Relaxed structures from a DFT study of interstitial Si in LiNbO3 (R3c)

They can include metastable forms and reference structures, such as a clean host or a free molecule. Learned potentials proposed many of the starting structures, and made any amorphous part.

A periodic cell (Li38Nb38O114Si), relaxed in r2SCAN:
191
Lattice="7.7065 10.3818 4.6279 12.8441 -1.4831 -4.6279 -5.1376 11.8649 -4.6279" pbc="T T T"
Li 7.752 10.364 -9.205
O 8.85 8.957 -8.121
O 6.121 10.421 -7.722
O 8.642 11.758 -7.553
Li 5.041 8.978 -6.851
Li 7.678 13.459 -6.927
Nb 7.845 8.487 -6.482
Nb 10.275 5.847 -6.342
Nb 2.566 10.394 -6.227
Si 8.062 10.906 -6.24
Nb 10.287 14.839 -6.229
O 9.36 7.508 -5.511
O 12.139 3.035 -5.368
O 9.272 4.582 -5.354
O 11.884 5.794 -5.35
O 1.558 9.015 -5.372
O 11.786 9.028 -5.421
O -0.903 10.219 -5.352
O 9.361 10.28 -5.391
O 1.866 11.933 -5.354
O 7.141 11.94 -5.389
O 11.962 14.649 -5.358
O 6.833 14.656 -5.355
O 9.602 16.382 -5.355
O 6.809 5.765 -5.3
O 4.35 7.435 -5.278
O 4.211 10.183 -5.314
O 12.165 11.924 -5.341
O 4.16 13.447 -5.348
O 9.325 13.479 -5.339
O 11.863 17.927 -5.348
O 6.539 8.84 -5.086
Li 5.245 11.796 -4.679
Li 10.279 2.939 -4.59
Li 2.525 7.416 -4.576
Li 12.796 7.447 -4.634
Li 0.002 11.867 -4.614
Li 10.329 11.906 -4.568
Li 7.714 16.315 -4.624
Li 12.815 16.288 -4.631
Li 7.484 7.248 -4.184
Nb 15.534 17.748 -4.183
Nb 10.233 8.947 -3.958
Nb -2.516 13.38 -3.98
Nb 10.323 -0.062 -3.88
Nb 7.706 4.42 -3.916
Nb 12.836 4.461 -3.932
Nb 0.027 8.879 -3.933
Nb 2.587 13.32 -3.92
Nb 7.713 13.345 -3.914
Nb 12.875 13.375 -3.898
Nb 10.275 17.814 -3.928
Nb 5.102 8.873 -3.828
O 16.472 16.36 -3.165
O 11.155 4.264 -3.056
O 13.504 6.012 -3.06
O 11.227 7.57 -3.103
O -1.655 8.696 -3.061
O -1.524 12.052 -3.078
O 6.035 13.156 -3.053
O -1.877 14.905 -3.06
O 3.263 14.873 -3.061
O 6.153 16.427 -3.053
O 11.331 16.481 -3.06
O 3.469 17.587 -3.077
O 8.607 -0.195 -3.024
O 5.825 1.539 -3.045
O 10.973 1.532 -3.028
O 3.565 3.077 -3.044
O 8.698 3.066 -3.037
O 13.832 3.115 -3.034
O 6.019 4.271 -3.038
O 3.245 5.976 -3
O 8.352 5.969 -2.997
O 0.965 7.501 -3.044
O 3.341 8.713 -2.999
O 8.575 8.68 -3.043
O 13.715 8.745 -3.044
O 0.665 10.427 -3.031
O 10.936 10.426 -3.049
O 16.088 10.446 -3.038
O 5.786 10.454 -2.979
O 3.541 11.975 -3.007
O 8.71 11.989 -3.033
O 13.838 11.996 -3.031
O 0.906 13.167 -3.025
O 11.182 13.168 -3.039
O 16.305 13.178 -3.034
O 8.42 14.89 -3.047
O 13.534 14.935 -3.045
O 0.977 16.393 -3.044
O 8.612 17.613 -3.048
O 10.944 19.352 -3.04
O 6.042 7.503 -2.872
O 13.92 17.781 -2.816
Li -2.305 10.426 -2.501
Li 7.716 1.463 -2.31
Li 0.026 5.908 -2.309
Li 10.267 5.928 -2.326
Li 15.396 5.933 -2.309
Li 2.538 10.375 -2.278
Li 7.703 10.38 -2.346
Li 12.836 10.397 -2.298
Li 0.002 14.82 -2.283
Li 5.146 14.831 -2.324
Li 10.313 14.848 -2.305
Li 15.395 14.857 -2.341
Li 7.714 19.272 -2.312
Li 5.099 5.911 -2.249
Nb -0.008 2.976 -1.602
Nb 5.166 2.988 -1.618
Nb 10.287 2.95 -1.604
Nb 2.562 7.445 -1.589
Nb 12.829 7.424 -1.625
Nb 17.975 7.429 -1.609
Nb 5.139 11.84 -1.595
Nb 0.016 11.891 -1.598
Nb 10.268 11.884 -1.593
Nb 15.434 11.86 -1.586
Nb 2.568 16.275 -1.628
Nb 7.722 16.293 -1.611
Nb 12.838 16.379 -1.577
Nb 5.156 20.789 -1.634
Nb 7.7 7.415 -1.525
O 4.223 19.273 -0.961
O 1.915 0.136 -0.813
O 11.846 6.052 -0.762
O 12.153 8.966 -0.754
O 1.805 17.774 -0.775
O 1.696 20.584 -0.781
O 4.157 1.622 -0.723
O 1.662 2.825 -0.699
O 6.822 2.789 -0.732
O 4.457 4.512 -0.73
O 9.611 4.497 -0.737
O 6.734 6.033 -0.665
O 1.522 6.062 -0.74
O 4.214 7.225 -0.688
O 9.397 7.249 -0.714
O 14.504 7.244 -0.737
O 1.852 8.962 -0.688
O 7.009 8.968 -0.698
O 17.286 8.965 -0.745
O 4.139 10.502 -0.696
O 9.276 10.51 -0.732
O 14.425 10.493 -0.727
O 19.575 10.503 -0.716
O 1.675 11.681 -0.716
O 6.813 11.714 -0.715
O 11.956 11.688 -0.742
O 17.092 11.685 -0.727
O 4.437 13.411 -0.724
O 9.586 13.407 -0.721
O 14.725 13.407 -0.719
O 1.579 14.915 -0.722
O 6.719 14.942 -0.728
O 11.853 14.962 -0.734
O 4.253 16.117 -0.747
O 9.393 16.129 -0.726
O 7.04 17.843 -0.748
Li 5.176 17.75 -0.071
Li 7.736 4.433 0.017
Li 2.552 4.494 0.006
Li 5.128 8.888 0.035
Li 10.284 8.909 0.002
Li 15.417 8.911 0.022
Li 2.553 13.336 0.028
Li 7.721 13.364 0.027
Li 12.829 13.356 -0.012
Nb 5.139 5.916 0.734
Nb 10.297 5.932 0.709
Nb 2.557 10.378 0.727
Nb 7.702 10.408 0.715
Nb 12.86 10.383 0.694
Nb 5.112 14.785 0.676
Nb 10.294 14.839 0.717
O 10.999 7.487 1.536
O 3.451 5.764 1.592
O 5.82 7.47 1.581
O 3.555 9.014 1.597
O 8.702 9.04 1.559
O 13.829 9.018 1.58
O 6.024 10.219 1.589
O 11.172 10.194 1.554
O 8.392 11.945 1.59
O 6.119 13.463 1.588
O 8.604 14.644 1.582
O 5.839 16.346 1.595
Li 7.732 7.405 2.198
Li 10.279 11.86 2.291
Li 5.122 11.865 2.353

A periodic cell (Li38Nb38O114Si, charge +1, atomic moments summing to 0.9 μB), relaxed in r2SCAN:
191
Lattice="7.7065 10.3818 4.6279 12.8441 -1.4831 -4.6279 -5.1376 11.8649 -4.6279" pbc="T T T"
Li 7.736 10.341 -9.214
O 8.758 8.927 -8.112
O 6.134 10.452 -7.685
O 8.636 11.774 -7.56
Li 5.045 8.989 -6.858
Li 7.674 13.477 -6.937
Nb 7.848 8.542 -6.427
Nb 10.288 5.856 -6.327
Si 8.035 10.95 -6.255
Nb 2.57 10.395 -6.228
Nb 10.28 14.842 -6.225
O 9.381 7.526 -5.515
O 12.139 3.038 -5.36
O 9.278 4.593 -5.351
O 1.565 9.02 -5.365
O 11.778 9.034 -5.414
O -0.909 10.216 -5.353
O 9.304 10.241 -5.409
O 1.867 11.934 -5.351
O 7.118 11.963 -5.389
O 11.959 14.644 -5.362
O 11.859 17.927 -5.356
O 6.813 5.772 -5.312
O 11.893 5.799 -5.344
O 4.39 7.455 -5.299
O 4.219 10.184 -5.314
O 12.16 11.929 -5.336
O 4.156 13.452 -5.347
O 9.317 13.476 -5.341
O 6.826 14.668 -5.348
O 9.605 16.382 -5.346
O 6.579 8.859 -5.065
Li 5.231 11.81 -4.676
Li 12.779 16.278 -4.671
Li 10.274 2.944 -4.589
Li 2.536 7.413 -4.59
Li 12.801 7.455 -4.633
Li -0.003 11.866 -4.611
Li 10.32 11.9 -4.57
Li 7.718 16.323 -4.62
Li 7.46 7.234 -4.178
Nb 15.524 17.67 -4.235
Nb -2.509 13.39 -3.983
Nb 10.323 -0.051 -3.87
Nb 7.704 4.421 -3.914
Nb 12.829 4.461 -3.917
Nb 0.03 8.882 -3.932
Nb 10.235 8.936 -3.945
Nb 2.575 13.312 -3.929
Nb 7.71 13.353 -3.911
Nb 12.868 13.379 -3.897
Nb 10.279 17.827 -3.93
Nb 5.067 8.887 -3.807
O 16.455 16.373 -3.152
O 13.506 6.011 -3.052
O 11.221 7.565 -3.092
O -1.663 8.694 -3.072
O 10.926 10.436 -3.062
O -1.542 12.046 -3.074
O -1.876 14.907 -3.06
O 3.263 14.875 -3.061
O 13.541 14.951 -3.056
O 0.978 16.398 -3.052
O 11.361 16.502 -3.066
O 3.471 17.591 -3.073
O 8.608 -0.189 -3.017
O 5.82 1.542 -3.046
O 10.969 1.546 -3.027
O 3.561 3.088 -3.045
O 8.695 3.073 -3.035
O 13.832 3.115 -3.03
O 6.017 4.273 -3.038
O 11.151 4.271 -3.049
O 3.238 5.992 -3.011
O 8.342 5.975 -2.998
O 0.961 7.506 -3.036
O 3.333 8.726 -3.006
O 8.573 8.68 -3.037
O 13.711 8.742 -3.046
O 0.658 10.433 -3.03
O 5.785 10.447 -2.983
O 16.084 10.45 -3.036
O 3.541 11.977 -3.014
O 8.708 11.994 -3.036
O 13.837 12.006 -3.032
O 0.899 13.168 -3.028
O 6.032 13.156 -3.049
O 11.185 13.182 -3.031
O 16.306 13.181 -3.033
O 8.418 14.896 -3.046
O 6.154 16.431 -3.047
O 8.624 17.613 -3.044
O 10.951 19.361 -3.038
O 6.028 7.519 -2.878
O 14.006 17.845 -2.813
Li -2.314 10.413 -2.508
Li 7.713 1.47 -2.31
Li 0.015 5.911 -2.303
Li 5.096 5.916 -2.253
Li 10.256 5.933 -2.321
Li 15.401 5.935 -2.309
Li 2.526 10.388 -2.266
Li 7.703 10.381 -2.343
Li 12.832 10.401 -2.305
Li -0.002 14.826 -2.285
Li 5.158 14.827 -2.325
Li 15.395 14.849 -2.321
Li 10.308 14.861 -2.309
Li 7.715 19.27 -2.312
Nb 2.581 16.244 -1.654
Nb 5.165 20.8 -1.65
Nb -0.016 2.973 -1.591
Nb 5.161 2.993 -1.62
Nb 10.282 2.955 -1.596
Nb 2.545 7.431 -1.576
Nb 12.835 7.427 -1.619
Nb 17.974 7.432 -1.612
Nb 0.006 11.893 -1.594
Nb 5.131 11.852 -1.592
Nb 10.263 11.889 -1.591
Nb 15.434 11.863 -1.585
Nb 7.724 16.296 -1.61
Nb 12.837 16.356 -1.577
Nb 7.698 7.421 -1.525
O 4.207 19.281 -0.949
O 1.907 0.113 -0.792
O 11.849 6.058 -0.755
O 12.152 8.967 -0.751
O 1.792 17.778 -0.792
O 7.048 17.85 -0.75
O 1.692 20.566 -0.787
O 4.15 1.619 -0.728
O 1.663 2.82 -0.704
O 6.817 2.789 -0.733
O 4.449 4.514 -0.732
O 9.604 4.505 -0.734
O 6.724 6.039 -0.673
O 1.522 6.057 -0.731
O 4.206 7.229 -0.694
O 9.389 7.251 -0.706
O 14.51 7.251 -0.731
O 1.851 8.965 -0.694
O 7.005 8.972 -0.695
O 17.299 8.963 -0.729
O 4.131 10.508 -0.703
O 9.271 10.518 -0.732
O 14.421 10.499 -0.723
O 19.574 10.501 -0.707
O 1.667 11.686 -0.715
O 6.806 11.715 -0.716
O 11.951 11.688 -0.741
O 17.089 11.686 -0.723
O 4.436 13.419 -0.723
O 9.592 13.418 -0.717
O 14.727 13.416 -0.723
O 1.579 14.92 -0.73
O 6.715 14.951 -0.723
O 11.868 14.976 -0.724
O 4.246 16.128 -0.744
O 9.401 16.131 -0.731
Li 5.203 17.753 -0.061
Li 7.726 4.44 0
Li 2.551 4.49 0.011
Li 5.121 8.892 0.032
Li 10.278 8.914 -0.006
Li 15.422 8.919 0.022
Li 2.552 13.338 0.033
Li 7.717 13.365 0.025
Li 12.832 13.351 -0.004
Nb 5.132 5.918 0.73
Nb 10.298 5.931 0.709
Nb 2.555 10.382 0.727
Nb 7.697 10.414 0.716
Nb 12.862 10.385 0.693
Nb 5.114 14.789 0.683
Nb 10.273 14.845 0.728
O 10.996 7.487 1.539
O 3.449 5.761 1.594
O 5.814 7.475 1.572
O 3.552 9.02 1.596
O 8.7 9.045 1.555
O 13.829 9.024 1.587
O 6.02 10.223 1.59
O 11.167 10.202 1.561
O 8.386 11.951 1.592
O 6.116 13.468 1.595
O 8.594 14.655 1.59
O 5.829 16.36 1.595
Li 7.723 7.419 2.126
Li 10.273 11.874 2.292
Li 5.119 11.866 2.356

A periodic cell (Li38Nb38O114Si, charge +3, atomic moments summing to 0.9 μB), relaxed in r2SCAN:
191
Lattice="7.7065 10.3818 4.6279 12.8441 -1.4831 -4.6279 -5.1376 11.8649 -4.6279" pbc="T T T"
Li 7.71 10.378 -9.237
O 8.39 8.957 -7.692
O 6.144 10.512 -7.687
O 8.63 11.707 -7.673
Li 5.154 8.902 -6.98
Li 10.248 8.882 -6.954
Li 7.682 13.343 -6.939
Nb 7.745 10.402 -6.265
Nb 10.288 5.91 -6.243
Nb 2.568 10.409 -6.233
Nb 10.243 14.822 -6.238
O 12.246 3.051 -5.375
O 9.304 4.543 -5.356
O 6.846 5.736 -5.362
O 11.977 5.739 -5.373
O 9.597 7.445 -5.353
O 4.487 7.469 -5.373
O 1.561 9.034 -5.372
O 6.754 9.021 -5.364
O 11.846 8.994 -5.38
O -0.916 10.219 -5.368
O 4.244 10.216 -5.366
O 9.407 10.179 -5.365
O 1.876 11.942 -5.357
O 7.045 11.924 -5.371
O 12.163 11.9 -5.364
O 4.151 13.458 -5.36
O 6.829 14.63 -5.376
O 11.944 14.658 -5.398
O 9.31 13.482 -5.349
O 9.603 16.362 -5.314
O 11.851 17.922 -5.314
Li 2.575 7.41 -5.12
Li 10.27 2.917 -4.67
Li 7.736 7.386 -4.659
Li 12.838 7.4 -4.707
Li 0.003 11.898 -4.661
Li 5.14 11.87 -4.631
Li 10.267 11.852 -4.608
Li 7.705 16.304 -4.627
Li 12.849 16.308 -4.632
Nb 12.811 4.366 -3.983
Nb 5.24 8.925 -4.004
Nb -0.084 8.964 -4.008
Nb 10.27 -0.009 -3.938
Nb 7.731 4.432 -3.93
Nb 10.307 8.854 -3.949
Nb 7.688 13.343 -3.911
Nb 12.847 13.346 -3.935
Nb -2.553 13.385 -3.946
Nb 2.558 13.363 -3.926
Nb 15.421 17.773 -3.912
Nb 10.276 17.788 -3.842
O 13.886 5.929 -3.151
O 8.598 -0.192 -3.06
O 10.955 1.553 -3.084
O 3.587 3.05 -3.067
O 8.731 3.079 -3.054
O 13.837 3.07 -3.05
O 3.339 5.921 -3.074
O 0.9 7.48 -3.086
O 11.332 7.482 -3.093
O -1.708 8.708 -3.062
O 8.607 8.702 -3.058
O 13.73 8.72 -3.051
O 3.468 8.812 -3.081
O 5.832 10.47 -3.064
O -1.572 11.987 -3.057
O 8.706 11.976 -3.064
O 13.85 11.971 -3.079
O 11.176 13.143 -3.056
O 16.287 13.134 -3.054
O 3.235 14.909 -3.056
O 13.529 14.883 -3.06
O -1.874 14.957 -3.091
O 6.132 16.427 -3.057
O 3.449 17.598 -3.078
O 5.84 1.526 -3.035
O 6.054 4.242 -3.047
O 11.219 4.32 -3.017
O 8.38 5.98 -3.033
O 6.104 7.532 -3.037
O 0.689 10.404 -3.04
O 10.964 10.39 -3.037
O 16.115 10.368 -3.02
O 3.564 12.01 -3.042
O 0.893 13.158 -3.031
O 6.026 13.181 -3.034
O 8.385 14.882 -3.049
O 0.928 16.445 -3.016
O 11.264 16.419 -3.003
O 16.395 16.415 -3.038
O 8.595 17.621 -3.003
O 13.741 17.608 -3.05
O 10.968 19.326 -3
Li -0.089 5.884 -2.391
Li 5.22 5.868 -2.383
Li 2.579 10.47 -2.384
Li 10.277 14.808 -2.356
Li 7.688 19.28 -2.358
Li 7.721 1.484 -2.321
Li 10.287 5.93 -2.297
Li 7.712 10.403 -2.333
Li 12.854 10.391 -2.305
Li -0.007 14.834 -2.296
Li 5.121 14.827 -2.317
Li 15.419 14.806 -2.317
Nb 2.566 7.406 -2.144
Li 15.414 5.925 -1.81
Nb 0.029 2.906 -1.663
Nb 7.739 7.455 -1.663
Nb -0.057 11.861 -1.658
Nb 10.277 2.943 -1.606
Nb 5.143 2.974 -1.617
Nb 12.86 7.436 -1.611
Nb 18.002 7.38 -1.61
Nb 10.283 11.81 -1.639
Nb 5.123 11.851 -1.618
Nb 15.398 11.86 -1.608
Nb 2.577 16.314 -1.606
Nb 7.68 16.286 -1.605
Nb 12.88 16.29 -1.606
Nb 5.088 20.774 -1.64
O 1.695 2.783 -0.756
O 9.604 4.502 -0.752
O 11.869 6.048 -0.768
O 17.292 8.934 -0.774
O 7.013 8.964 -0.754
O 17.081 11.665 -0.752
O 1.567 14.951 -0.751
O 1.888 0.073 -0.739
O 4.155 1.606 -0.733
O 6.816 2.805 -0.726
O 4.449 4.521 -0.738
O 6.637 6.104 -0.746
O 9.368 7.232 -0.737
O 14.512 7.226 -0.686
O 12.162 8.918 -0.726
O 4.129 10.48 -0.738
O 9.261 10.484 -0.737
O 14.398 10.488 -0.747
O 19.566 10.507 -0.74
O 1.663 11.583 -0.746
O 6.8 11.682 -0.729
O 11.948 11.66 -0.745
O 4.433 13.388 -0.728
O 9.576 13.361 -0.735
O 14.727 13.391 -0.729
O 6.693 14.925 -0.731
O 11.867 14.937 -0.74
O 4.239 16.129 -0.73
O 9.374 16.104 -0.745
O 7.004 17.838 -0.742
O 1.891 17.868 -0.749
O 4.131 19.405 -0.745
O 1.65 20.592 -0.727
O 1.767 6.209 -0.571
O 4.012 7.311 -0.571
O 1.934 8.704 -0.573
Li 2.579 4.441 -0.081
Li 5.135 8.899 -0.078
Li 7.743 4.445 -0.015
Li 10.274 8.892 0.016
Li 15.412 8.895 -0.001
Li 7.671 13.326 -0.033
Li 12.858 13.332 0
Li 2.544 13.369 -0.024
Li 5.123 17.779 -0.004
Si 2.571 7.405 0.501
Nb 5.218 5.935 0.646
Nb 2.522 10.437 0.649
Nb 10.257 14.713 0.62
Nb 10.279 5.918 0.692
Nb 7.66 10.363 0.677
Nb 12.855 10.388 0.717
Nb 5.116 14.802 0.698
O 3.329 6.081 1.48
O 3.338 8.729 1.478
O 5.959 10.163 1.533
O 5.83 7.47 1.578
O 10.94 7.467 1.567
O 8.664 9.022 1.583
O 13.837 9.015 1.579
O 11.162 10.191 1.565
O 8.378 11.912 1.57
O 6.132 13.467 1.593
O 8.616 14.669 1.587
O 5.79 16.354 1.578
Li 7.716 7.384 2.317
Li 5.137 11.845 2.329
Li 10.3 11.837 2.297

A periodic cell (Li38Nb38O114Si, charge +4), relaxed in r2SCAN:
191
Lattice="7.7065 10.3818 4.6279 12.8441 -1.4831 -4.6279 -5.1376 11.8649 -4.6279" pbc="T T T"
O 8.409 9.048 -7.713
O 6.153 10.494 -7.689
O 8.512 12.03 -7.603
Li 5.117 8.907 -6.919
Li 10.304 8.906 -6.946
Si 7.716 13.374 -6.75
Nb 10.202 5.959 -6.292
Nb 7.747 10.294 -6.288
Nb 10.351 14.92 -6.304
Nb 2.57 10.378 -6.213
O 7.099 12.085 -5.564
O 9.123 13.475 -5.565
O 6.906 14.569 -5.565
O 12.114 3.011 -5.444
O 9.285 4.578 -5.375
O 11.944 5.765 -5.383
O 9.579 7.483 -5.366
O 11.832 9.035 -5.363
O 4.263 10.187 -5.362
O 9.38 10.228 -5.355
O 1.899 11.934 -5.362
O 12.162 11.956 -5.365
O 4.168 13.452 -5.362
O 9.468 16.336 -5.364
O 11.834 17.888 -5.376
O 6.826 5.737 -5.344
O 4.492 7.481 -5.349
O 1.585 9.03 -5.328
O 6.746 9.071 -5.325
O -0.892 10.222 -5.339
O 11.892 14.671 -5.318
Li 10.257 2.998 -4.736
Li 5.158 11.857 -4.668
Li 10.274 11.891 -4.67
Li 2.579 7.409 -4.619
Li 7.708 7.418 -4.585
Li 12.835 7.447 -4.631
Li 0.012 11.873 -4.615
Li 12.856 16.315 -4.59
Nb 12.777 4.463 -4.162
Li 7.755 16.377 -4.205
Nb 7.684 4.475 -3.966
Nb 15.387 17.808 -3.972
Nb 10.301 -0.03 -3.942
Nb 0.002 8.917 -3.897
Nb 5.118 8.901 -3.892
Nb 10.296 8.896 -3.912
Nb 2.563 13.338 -3.91
Nb 7.712 13.35 -3.853
Nb 12.855 13.314 -3.884
Nb -2.557 13.384 -3.949
Nb 10.283 17.818 -3.92
O 8.771 3.032 -3.104
O 11.286 7.516 -3.053
O 5.831 10.46 -3.068
O 8.693 11.967 -3.079
O 6.018 13.186 -3.082
O 11.143 13.161 -3.066
O -1.897 14.922 -3.058
O 8.671 -0.147 -3.013
O 5.827 1.534 -3.024
O 11.286 1.457 -2.97
O 13.584 2.888 -2.966
O 3.589 3.085 -3.042
O 11.211 4.248 -3.045
O 6.061 4.257 -3.031
O 13.49 5.82 -3.002
O 3.253 5.989 -3.043
O 8.4 5.952 -3.027
O 0.984 7.542 -3.025
O 6.145 7.542 -3.04
O -1.68 8.735 -3.036
O 3.455 8.721 -3.018
O 8.613 8.697 -3.035
O 13.737 8.652 -3.038
O 10.97 10.425 -3.034
O 16.097 10.415 -3.015
O 0.664 10.469 -3.027
O -1.641 12.04 -3.007
O 3.555 11.984 -3.039
O 13.834 11.97 -3.013
O 16.297 13.141 -3.038
O 0.883 13.162 -3.045
O 3.233 14.896 -3.038
O 8.401 14.895 -3.044
O 13.521 14.893 -3.046
O 0.965 16.445 -3.021
O 6.163 16.437 -3.028
O 11.285 16.448 -3.046
O 16.397 16.463 -3.049
O 3.479 17.611 -3.04
O 8.627 17.618 -3
O 13.767 17.646 -3.026
O 10.96 19.345 -3.049
Li -0.023 5.906 -2.456
Li 7.685 1.457 -2.31
Li 5.137 5.935 -2.321
Li 10.29 5.941 -2.338
Li 15.391 5.966 -2.349
Li 2.555 10.389 -2.298
Li 7.708 10.362 -2.323
Li 12.86 10.361 -2.293
Li 0.01 14.808 -2.298
Li 5.129 14.848 -2.311
Li 10.294 14.828 -2.31
Li 15.402 14.807 -2.337
Li 7.721 19.29 -2.295
Nb 0.013 2.924 -1.655
Nb 10.146 2.979 -1.679
Li 12.8 4.44 -1.651
Nb 5.158 2.966 -1.605
Nb 2.57 7.41 -1.607
Nb 7.727 7.413 -1.608
Nb 12.84 7.419 -1.603
Nb 17.961 7.397 -1.621
Nb 15.439 11.842 -1.582
Nb 0.002 11.88 -1.591
Nb 5.125 11.853 -1.604
Nb 10.3 11.855 -1.597
Nb 2.577 16.301 -1.598
Nb 12.83 16.308 -1.612
Nb 5.144 20.798 -1.586
Nb 7.706 16.329 -1.527
O 1.684 2.807 -0.769
O 19.569 10.481 -0.765
O 1.858 0.083 -0.687
O 4.131 1.63 -0.683
O 6.835 2.788 -0.738
O 4.47 4.508 -0.737
O 9.619 4.46 -0.702
O 1.595 5.989 -0.729
O 11.909 5.953 -0.738
O 6.709 6.054 -0.705
O 4.234 7.236 -0.722
O 9.408 7.196 -0.735
O 14.524 7.211 -0.745
O 1.877 8.929 -0.71
O 7.034 8.937 -0.723
O 12.157 8.916 -0.697
O 17.328 8.948 -0.688
O 4.131 10.497 -0.726
O 9.281 10.502 -0.742
O 14.427 10.486 -0.718
O 1.661 11.687 -0.696
O 6.806 11.678 -0.744
O 11.964 11.664 -0.72
O 17.12 11.689 -0.69
O 4.454 13.406 -0.745
O 9.61 13.401 -0.742
O 14.743 13.384 -0.719
O 6.723 14.94 -0.716
O 1.551 14.972 -0.715
O 11.865 14.951 -0.729
O 4.24 16.13 -0.728
O 9.401 16.139 -0.718
O 1.902 17.871 -0.711
O 7.017 17.869 -0.696
O 4.155 19.425 -0.725
O 1.67 20.576 -0.742
Li 2.618 4.416 -0.091
Li 7.707 4.444 0.043
Li 5.137 8.899 0.006
Li 10.262 8.904 0.018
Li 15.412 8.893 0.014
Li 7.716 13.334 -0.015
Li 12.848 13.328 0.008
Li 2.574 13.355 0.013
Li 5.136 17.803 -0.012
Nb 5.168 5.929 0.677
Nb 10.295 5.952 0.735
Nb 2.574 10.379 0.708
Nb 7.705 10.366 0.692
Nb 12.857 10.379 0.727
Nb 5.129 14.81 0.712
Nb 10.286 14.82 0.713
O 3.385 5.74 1.546
O 5.805 7.453 1.597
O 10.974 7.474 1.603
O 3.568 9.016 1.593
O 8.719 9.031 1.584
O 13.872 9.023 1.59
O 6.034 10.177 1.585
O 11.181 10.21 1.608
O 8.392 11.922 1.56
O 6.124 13.447 1.563
O 8.6 14.641 1.556
O 5.794 16.373 1.571
Li 7.724 7.423 2.304
Li 5.164 11.842 2.296
Li 10.28 11.884 2.291
Li 7.662 10.358 4.527

A periodic cell (Li16Nb16O48Si, charge +4), relaxed in HSE06:
81
Lattice="-5.1376 -8.8986 0 -10.2753 0 0 -5.1376 -2.9662 -9.2559" pbc="T T T"
Li -17.972 -7.468 -9.19
Li -12.771 -7.426 -8.814
Nb -17.991 -10.468 -8.542
Nb -12.832 -10.432 -8.462
Nb -15.353 -6.001 -8.525
Nb -10.28 -5.963 -8.516
O -9.351 -10.698 -7.671
O -14.487 -10.624 -7.677
O -17.36 -8.941 -7.689
O -9.255 -7.293 -7.714
O -6.729 -6.252 -7.705
O -14.759 -4.482 -7.652
O -9.647 -4.443 -7.672
O -6.721 -2.877 -7.663
O -12.182 -8.923 -7.611
O -14.347 -7.294 -7.615
O -11.878 -6.215 -7.578
O -11.848 -2.859 -7.63
Li -7.712 -4.586 -7.14
Li -10.211 -8.953 -6.989
Li -15.412 -8.902 -6.973
Li -12.85 -4.531 -6.985
Nb -7.687 -7.514 -6.273
Nb -10.35 -2.979 -6.254
Nb -5.129 -3.042 -6.238
Nb -12.8 -7.47 -6.124
O -8.714 -8.811 -5.402
O -16.334 -7.702 -5.388
O -8.363 -5.954 -5.447
O -8.649 -3.224 -5.356
O -16.062 -10.393 -5.307
O -10.86 -10.427 -5.313
O -13.845 -8.767 -5.274
O -13.447 -5.939 -5.287
O -6.114 -4.386 -5.34
O -11.284 -4.3 -5.319
O -13.78 -3.273 -5.326
O -11.175 -7.672 -5.244
Li -10.263 -5.951 -4.756
Li -12.89 -1.561 -4.764
Li -15.395 -6.038 -4.742
Li -7.689 -1.514 -4.627
Nb -7.784 -4.488 -4.159
Nb -10.2 -9.008 -3.927
Nb -15.396 -8.905 -3.916
Nb -12.841 -4.482 -3.949
O -14.771 -7.392 -3.059
O -11.8 -5.829 -3.053
O -9.315 -4.767 -3.064
O -4.076 -1.406 -3.067
O -11.826 -9.234 -3.026
O -4.226 -4.721 -3.024
O -7.124 -3.134 -3.007
O -12.188 -2.932 -3.05
O -9.307 -1.317 -3.008
O -6.86 -8.805 -2.944
O -9.271 -7.54 -2.939
O -6.949 -6.05 -2.933
Li -12.844 -7.552 -2.372
Li -10.221 -3.019 -2.392
Li -5.181 -2.982 -2.387
Si -7.681 -7.455 -2.103
Nb -10.377 -5.984 -1.66
Li -7.749 -4.522 -1.658
Nb -5.083 -5.913 -1.649
Nb -2.521 -1.623 -1.628
Nb -7.688 -1.549 -1.598
O -8.266 -8.765 -0.906
O -6.288 -7.327 -0.906
O -8.524 -6.289 -0.911
O -11.292 -7.32 -0.757
O -13.464 -8.943 -0.727
O -13.845 -6.221 -0.685
O -10.849 -4.523 -0.704
O -5.877 -4.489 -0.735
O -8.636 -2.952 -0.738
O -3.546 -2.801 -0.697
O -11.179 -1.778 -0.74
O -6.058 -1.781 -0.731
Li -10.278 -0.057 -0.106
Li -5.104 -0.059 -0.118
